Relaxed structures: LaPtGa3

In LaPtGa3, a fraction x of the Ga atoms was replaced by Ge. Every composition used one cell of 10 atoms with 6 of these sites, and the atoms and the lattice relaxed.

LaPtGa3 (Fmm2), relaxed in PBEsol (GPAW) (doubtful: the k-mesh, or the interpolation on it, may be too coarse):
{"group": "Fmm2", "cell": {"a": 6.134, "b": 6.153, "c": 10.484}, "sites": [["Ga", "4a", 0, 0, 0.597], ["Ga", "8b", 0.25, 0.25, 0.2466], ["La", "4a", 0, 0, 0.0059], ["Pt", "4a", 0, 0, 0.3636]]}

LaPtGa2Ge (Fmm2), relaxed in r2SCAN (VASP) (doubtful: the k-mesh, or the interpolation on it, may be too coarse):
{"group": "Fmm2", "cell": {"a": 6.165, "b": 6.202, "c": 10.525}, "sites": [["Ga", "8b", 0.25, 0.25, 0.2511], ["Ge", "4a", 0, 0, 0.4082], ["La", "4a", 0, 0, 0.9895], ["Pt", "4a", 0, 0, 0.6402]]}

LaPtGa2Ge (Fmm2), relaxed in PBEsol (GPAW) (doubtful: the k-mesh, or the interpolation on it, may be too coarse):
{"group": "Fmm2", "cell": {"a": 6.125, "b": 6.163, "c": 10.479}, "sites": [["Ga", "8b", 0.25, 0.25, 0.2516], ["Ge", "4a", 0, 0, 0.4082], ["La", "4a", 0, 0, 0.9897], ["Pt", "4a", 0, 0, 0.6391]]}

La2Pt2Ga3Ge3 (C2), relaxed in PBEsol (GPAW):
{"group": "C2", "cell": {"a": 6.253, "b": 10.111, "c": 6.258, "beta": 90.38}, "sites": [["Ga", "2b", 0, 0, 0.5], ["Ga", "4c", 0.2465, 0.1496, 0.7455], ["Ge", "2a", 0, 0.0029, 0], ["Ge", "2a", 0, 0.5051, 0], ["Ge", "2b", 0, 0.5026, 0.5], ["La", "4c", 0.2489, 0.7442, 0.7506], ["Pt", "4c", 0.2475, 0.391, 0.7533]]}

La2Pt2GaGe5 (Amm2), relaxed in PBEsol (GPAW):
{"group": "Amm2", "cell": {"a": 6.328, "b": 6.326, "c": 9.929}, "sites": [["Ga", "2b", 0.5, 0, 0.8992], ["Ge", "2a", 0, 0, 0.3968], ["Ge", "8f", 0.2509, 0.2489, 0.7532], ["La", "2a", 0, 0, 0.9925], ["La", "2b", 0.5, 0, 0.4913], ["Pt", "2a", 0, 0, 0.6426], ["Pt", "2b", 0.5, 0, 0.1453]]}

LaPtGe3 (Fmm2), relaxed in r2SCAN (VASP):
{"group": "Fmm2", "cell": {"a": 6.403, "b": 6.411, "c": 9.88}, "sites": [["Ge", "4a", 0, 0, 0.6032], ["Ge", "8b", 0.25, 0.25, 0.247], ["La", "4a", 0, 0, 0.0088], ["Pt", "4a", 0, 0, 0.3539]]}

LaPtGe3 (Fmm2), relaxed in PBEsol (GPAW):
{"group": "Fmm2", "cell": {"a": 6.356, "b": 6.363, "c": 9.839}, "sites": [["Ge", "4a", 0, 0, 0.6027], ["Ge", "8b", 0.25, 0.25, 0.2468], ["La", "4a", 0, 0, 0.0087], ["Pt", "4a", 0, 0, 0.3547]]}
